Relaxed structures: PtPb3Bi

In PtPb3Bi, one Bi atom in 8 was replaced by In or Sn. All runs used one cell of 40 atoms, in which the atoms and the lattice relaxed.

PtPb3Bi (P42/mnm), relaxed in HSE06 (our DFT code):
{"group": "P4_2/mnm", "cell": {"a": 11.518, "c": 4.137}, "sites": [["Bi", "4g", 0.2037, 0.2037, 0.5], ["Pb", "4f", 0.1023, 0.8977, 0.5], ["Pb", "8i", 0.0034, 0.3283, 0], ["Pt", "4f", 0.0865, 0.0865, 0]]}

PtPb3Bi (P42/mnm), relaxed in HISS (our DFT code):
{"group": "P4_2/mnm", "cell": {"a": 11.479, "c": 4.128}, "sites": [["Bi", "4g", 0.2036, 0.2036, 0.5], ["Pb", "4f", 0.1016, 0.8984, 0.5], ["Pb", "8i", 0.003, 0.3282, 0], ["Pt", "4f", 0.087, 0.087, 0]]}

PtPb3Bi (P42/mnm), relaxed in rev-vdW-DF2 (CP2K):
{"group": "P4_2/mnm", "cell": {"a": 11.74, "c": 4.204}, "sites": [["Bi", "4g", 0.2038, 0.2038, 0.5], ["Pb", "4f", 0.1035, 0.8965, 0.5], ["Pb", "8i", 0.0055, 0.3282, 0], ["Pt", "4f", 0.0842, 0.0842, 0]]}

In substituting for Bi in PtPb3Bi (P42/mnm), 1 in 8, relaxed in r2SCAN (our DFT code):
{"group": "Amm2", "cell": {"a": 8.305, "b": 16.268, "c": 16.278}, "sites": [["Bi", "2a", 0, 0, 0.7042], ["Bi", "2b", 0.5, 0, 0.2944], ["Bi", "2b", 0.5, 0, 0.7037], ["Bi", "8f", 0.2496, 0.2043, 0], ["In", "2a", 0, 0, 0.298], ["Pb", "4c", 0.247, 0, 0.1038], ["Pb", "4c", 0.2514, 0, 0.8982], ["Pb", "4d", 0, 0.102, 0.4991], ["Pb", "4d", 0, 0.1621, 0.1653], ["Pb", "4d", 0, 0.1655, 0.8373], ["Pb", "4e", 0.5, 0.1024, 0.5008], ["Pb", "4e", 0.5, 0.1659, 0.1634], ["Pb", "4e", 0.5, 0.1694, 0.8373], ["Pb", "8f", 0.2453, 0.1606, 0.3327], ["Pb", "8f", 0.2477, 0.163, 0.6654], ["Pt", "4c", 0.2501, 0, 0.5862], ["Pt", "4c", 0.2521, 0, 0.4123], ["Pt", "4d", 0, 0.0865, 0.9999], ["Pt", "4e", 0.5, 0.0867, 0]]}

In substituting for Bi in PtPb3Bi (P42/mnm), 1 in 8, relaxed in PBEsol (our DFT code):
{"group": "Amm2", "cell": {"a": 8.19, "b": 16.083, "c": 16.11}, "sites": [["Bi", "2a", 0, 0, 0.7061], ["Bi", "2b", 0.5, 0, 0.2932], ["Bi", "2b", 0.5, 0, 0.7057], ["Bi", "8f", 0.2498, 0.2063, 0.9999], ["In", "2a", 0, 0, 0.2963], ["Pb", "4c", 0.2475, 0, 0.1058], ["Pb", "4c", 0.2515, 0, 0.8961], ["Pb", "4d", 0, 0.104, 0.4993], ["Pb", "4d", 0, 0.1631, 0.1651], ["Pb", "4d", 0, 0.1663, 0.8364], ["Pb", "4e", 0.5, 0.1044, 0.5005], ["Pb", "4e", 0.5, 0.1665, 0.1642], ["Pb", "4e", 0.5, 0.1692, 0.8362], ["Pb", "8f", 0.2458, 0.1617, 0.3323], ["Pb", "8f", 0.2476, 0.1641, 0.6662], ["Pt", "4c", 0.2501, 0, 0.5862], ["Pt", "4c", 0.2515, 0, 0.4129], ["Pt", "4d", 0, 0.0862, 0.9997], ["Pt", "4e", 0.5, 0.0864, 0.0001]]}

In substituting for Bi in PtPb3Bi (P42/mnm), 1 in 8, relaxed in HSE06 (our DFT code):
{"group": "Amm2", "cell": {"a": 8.276, "b": 16.208, "c": 16.22}, "sites": [["Bi", "2a", 0, 0, 0.7044], ["Bi", "2b", 0.5, 0, 0.2942], ["Bi", "2b", 0.5, 0, 0.7039], ["Bi", "8f", 0.25, 0.2046, 0.0001], ["In", "2a", 0, 0, 0.2972], ["Pb", "4c", 0.247, 0, 0.1043], ["Pb", "4c", 0.2514, 0, 0.8976], ["Pb", "4d", 0, 0.1025, 0.4993], ["Pb", "4d", 0, 0.1632, 0.1645], ["Pb", "4d", 0, 0.1658, 0.8373], ["Pb", "4e", 0.5, 0.103, 0.5008], ["Pb", "4e", 0.5, 0.1659, 0.1638], ["Pb", "4e", 0.5, 0.1691, 0.837], ["Pb", "8f", 0.2458, 0.161, 0.3328], ["Pb", "8f", 0.2477, 0.1631, 0.6656], ["Pt", "4c", 0.2501, 0, 0.5866], ["Pt", "4c", 0.2523, 0, 0.4121], ["Pt", "4d", 0, 0.0869, 0.9998], ["Pt", "4e", 0.5, 0.087, 0.0001]]}

In substituting for Bi in PtPb3Bi (P42/mnm), 1 in 8, relaxed in rev-vdW-DF2 (CP2K):
{"group": "Amm2", "cell": {"a": 8.411, "b": 16.521, "c": 16.543}, "sites": [["Bi", "2a", 0, 0, 0.7042], ["Bi", "2b", 0.5, 0, 0.2944], ["Bi", "2b", 0.5, 0, 0.7039], ["Bi", "8f", 0.2496, 0.2046, 0.0001], ["In", "2a", 0, 0, 0.3], ["Pb", "4c", 0.2472, 0, 0.1054], ["Pb", "4c", 0.2514, 0, 0.8967], ["Pb", "4d", 0, 0.1037, 0.4996], ["Pb", "4d", 0, 0.1641, 0.1635], ["Pb", "4d", 0, 0.1666, 0.8384], ["Pb", "4e", 0.5, 0.1041, 0.5003], ["Pb", "4e", 0.5, 0.167, 0.162], ["Pb", "4e", 0.5, 0.1701, 0.8383], ["Pb", "8f", 0.245, 0.1596, 0.3316], ["Pb", "8f", 0.2485, 0.1617, 0.6666], ["Pt", "4c", 0.2505, 0, 0.5839], ["Pt", "4c", 0.2509, 0, 0.4141], ["Pt", "4d", 0, 0.0845, 0.9998], ["Pt", "4e", 0.5, 0.0847, 0.0001]]}

Sn substituting for Bi in PtPb3Bi (P42/mnm), 1 in 8, relaxed in r2SCAN (our DFT code):
{"group": "Amm2", "cell": {"a": 8.307, "b": 16.302, "c": 16.287}, "sites": [["Bi", "2a", 0, 0, 0.7031], ["Bi", "2b", 0.5, 0, 0.2954], ["Bi", "2b", 0.5, 0, 0.7032], ["Bi", "8f", 0.249, 0.2038, 0.0001], ["Pb", "4c", 0.2499, 0, 0.1035], ["Pb", "4c", 0.2508, 0, 0.8981], ["Pb", "4d", 0, 0.1024, 0.4995], ["Pb", "4d", 0, 0.161, 0.1662], ["Pb", "4d", 0, 0.1651, 0.8374], ["Pb", "4e", 0.5, 0.1019, 0.4999], ["Pb", "4e", 0.5, 0.1661, 0.1624], ["Pb", "4e", 0.5, 0.1672, 0.8372], ["Pb", "8f", 0.248, 0.1617, 0.3333], ["Pb", "8f", 0.2489, 0.1628, 0.6652], ["Pt", "4c", 0.2473, 0, 0.4116], ["Pt", "4c", 0.2503, 0, 0.5855], ["Pt", "4d", 0, 0.0861, 0.0006], ["Pt", "4e", 0.5, 0.0866, 0.9996], ["Sn", "2a", 0, 0, 0.3002]]}

Sn substituting for Bi in PtPb3Bi (P42/mnm), 1 in 8, relaxed in PBEsol (our DFT code):
{"group": "Amm2", "cell": {"a": 8.2, "b": 16.105, "c": 16.095}, "sites": [["Bi", "2a", 0, 0, 0.7051], ["Bi", "2b", 0.5, 0, 0.2939], ["Bi", "2b", 0.5, 0, 0.7051], ["Bi", "8f", 0.2494, 0.2057, 0.0001], ["Pb", "4c", 0.2501, 0, 0.1056], ["Pb", "4c", 0.251, 0, 0.896], ["Pb", "4d", 0, 0.1044, 0.4996], ["Pb", "4d", 0, 0.1626, 0.1659], ["Pb", "4d", 0, 0.166, 0.8363], ["Pb", "4e", 0.5, 0.104, 0.4999], ["Pb", "4e", 0.5, 0.1667, 0.1638], ["Pb", "4e", 0.5, 0.1674, 0.8359], ["Pb", "8f", 0.248, 0.163, 0.3329], ["Pb", "8f", 0.2486, 0.164, 0.666], ["Pt", "4c", 0.2476, 0, 0.4121], ["Pt", "4c", 0.2501, 0, 0.5856], ["Pt", "4d", 0, 0.0859, 0.0003], ["Pt", "4e", 0.5, 0.0864, 0.9999], ["Sn", "2a", 0, 0, 0.2982]]}

Sn substituting for Bi in PtPb3Bi (P42/mnm), 1 in 8, relaxed in HSE06 (our DFT code):
{"group": "Amm2", "cell": {"a": 8.282, "b": 16.23, "c": 16.221}, "sites": [["Bi", "2a", 0, 0, 0.7034], ["Bi", "2b", 0.5, 0, 0.2953], ["Bi", "2b", 0.5, 0, 0.7034], ["Bi", "8f", 0.2492, 0.2041, 0.0001], ["Pb", "4c", 0.2496, 0, 0.1041], ["Pb", "4c", 0.2509, 0, 0.8977], ["Pb", "4d", 0, 0.1028, 0.4996], ["Pb", "4d", 0, 0.1619, 0.1657], ["Pb", "4d", 0, 0.1651, 0.8371], ["Pb", "4e", 0.5, 0.1025, 0.5], ["Pb", "4e", 0.5, 0.1659, 0.163], ["Pb", "4e", 0.5, 0.1671, 0.8369], ["Pb", "8f", 0.2481, 0.1621, 0.3334], ["Pb", "8f", 0.249, 0.163, 0.6652], ["Pt", "4c", 0.2474, 0, 0.4113], ["Pt", "4c", 0.2503, 0, 0.5859], ["Pt", "4d", 0, 0.0865, 0.0006], ["Pt", "4e", 0.5, 0.087, 0.9998], ["Sn", "2a", 0, 0, 0.2993]]}

Sn substituting for Bi in PtPb3Bi (P42/mnm), 1 in 8, relaxed in HISS (our DFT code):
{"group": "Amm2", "cell": {"a": 8.261, "b": 16.176, "c": 16.175}, "sites": [["Bi", "2a", 0, 0, 0.7033], ["Bi", "2b", 0.5, 0, 0.2951], ["Bi", "2b", 0.5, 0, 0.7031], ["Bi", "8f", 0.249, 0.204, 0.0002], ["Pb", "4c", 0.2496, 0, 0.1032], ["Pb", "4c", 0.2509, 0, 0.8984], ["Pb", "4d", 0, 0.1021, 0.4993], ["Pb", "4d", 0, 0.1613, 0.1662], ["Pb", "4d", 0, 0.165, 0.8371], ["Pb", "4e", 0.5, 0.1018, 0.5001], ["Pb", "4e", 0.5, 0.1658, 0.1629], ["Pb", "4e", 0.5, 0.1669, 0.8368], ["Pb", "8f", 0.2483, 0.1623, 0.3336], ["Pb", "8f", 0.2487, 0.1632, 0.6651], ["Pt", "4c", 0.2483, 0, 0.4108], ["Pt", "4c", 0.2498, 0, 0.5864], ["Pt", "4d", 0, 0.087, 0.0006], ["Pt", "4e", 0.5, 0.0876, 0.9997], ["Sn", "2a", 0, 0, 0.2998]]}

Sn substituting for Bi in PtPb3Bi (P42/mnm), 1 in 8, relaxed in rev-vdW-DF2 (CP2K):
{"group": "Amm2", "cell": {"a": 8.406, "b": 16.565, "c": 16.554}, "sites": [["Bi", "2a", 0, 0, 0.7035], ["Bi", "2b", 0.5, 0, 0.2953], ["Bi", "2b", 0.5, 0, 0.7036], ["Bi", "8f", 0.2493, 0.2042, 0.0001], ["Pb", "4c", 0.2497, 0, 0.1049], ["Pb", "4c", 0.2506, 0, 0.8966], ["Pb", "4d", 0, 0.104, 0.4998], ["Pb", "4d", 0, 0.1638, 0.1639], ["Pb", "4d", 0, 0.1664, 0.8385], ["Pb", "4e", 0.5, 0.1035, 0.4998], ["Pb", "4e", 0.5, 0.1671, 0.1616], ["Pb", "4e", 0.5, 0.1682, 0.8382], ["Pb", "8f", 0.2481, 0.1609, 0.3324], ["Pb", "8f", 0.2492, 0.1616, 0.6664], ["Pt", "4c", 0.2469, 0, 0.4138], ["Pt", "4c", 0.2506, 0, 0.5835], ["Pt", "4d", 0, 0.0842, 0.0005], ["Pt", "4e", 0.5, 0.0845, 0.9999], ["Sn", "2a", 0, 0, 0.2999]]}
